Monoclinic NiW3B4 from first principles

NiW3B4 was derived from WB (Cmcm) by replacing 25% of the W by Ni in an ordered pattern.

We optimised the atoms and lattice with plane-wave r2SCAN, keeping the symmetry. For comparison we relaxed it with the hybrid HSE06, PBEsol and the machine-learned potential PET-OMat-S.

Computing times, on virtual CPUs of a shared AMD EPYC server
Method | k-points | One run
r2SCAN | 9×9×9 | 2.4 min on 1 CPU
PBEsol | 9×9×9 | 81 s on 1 CPU
r2SCAN+rVV10 | 9×9×9 | 71 s on 1 CPU
HSE06 | 7×7×7 | 1.7 min on 4 CPUs
PET-OMat-S | n/a | under 1 s on 1 CPU
PBEsol+DMFT (w2dynamics) | 8×8×8 | not given
One run is the wall time to compute the 8-atom cell from scratch, at fixed geometry with those k-points, plus any analysis of its bands, orbitals and charges, which differs between methods. DMFT's k-points and times are for primitive cells, which can have fewer atoms, and one run covers its bands and all the iterations of its loop.

The properties listed below are for a state with no moment on Ni. HSE06 tends to make a metal's bands too wide and its moments too large, so a GGA is often nearer to measurement. The density of states is a broadened average over interpolated bands, and can be 20% or more from the value at the Fermi level itself.

data_NiW3B4
_symmetry_space_group_name_H-M 'Cm'
_symmetry_Int_Tables_number 8
_cell_length_a 6.493
_cell_length_b 6.03
_cell_length_c 4.327
_cell_angle_alpha 90
_cell_angle_beta 109.32
_cell_angle_gamma 90
loop_
_atom_site_label
_atom_site_fract_x
_atom_site_fract_y
_atom_site_fract_z
B1 0.087 0 0.869
B2 0.5833 0 0.8708
B3 0.1523 0.2562 0.1272
Ni1 0.9932 0 0.3023
W1 0.4321 0 0.2835
W2 0.2999 0.2624 0.71

At 0 K, r2SCAN finds no imaginary vibration at the zone centre.

Property | r2SCAN | HSE06 | PBEsol | PET-OMat-S
Formation energy (eV/atom) | −0.269 | −0.280 | −0.317 | −0.269
Volume per atom (Å³) | 9.99 | 9.92 | 9.89 | 10.10
Bulk modulus (GPa) | n/a | n/a | 308 | 314
Density of states within 0.4 eV of E_F (states/eV per atom) | 0.35 | 0.26 | 0.38 | n/a
Shear modulus (GPa) | n/a | n/a | 131 | 128
Debye temperature from elasticity (K) | n/a | n/a | 479 | 476

It has no band gap in r2SCAN, and the states at the Fermi level are mainly W d and Ni d. It has none in HSE06 either. Dynamical mean-field theory (PBEsol+DMFT in w2dynamics; U = 8.5 eV and J = 0.93 eV on Ni d) describes the paramagnet at 600 K. Such results depend on U and J. The paramagnet is a Fermi liquid. It has a mass enhancement of 1.1 and no large unscreened d moment.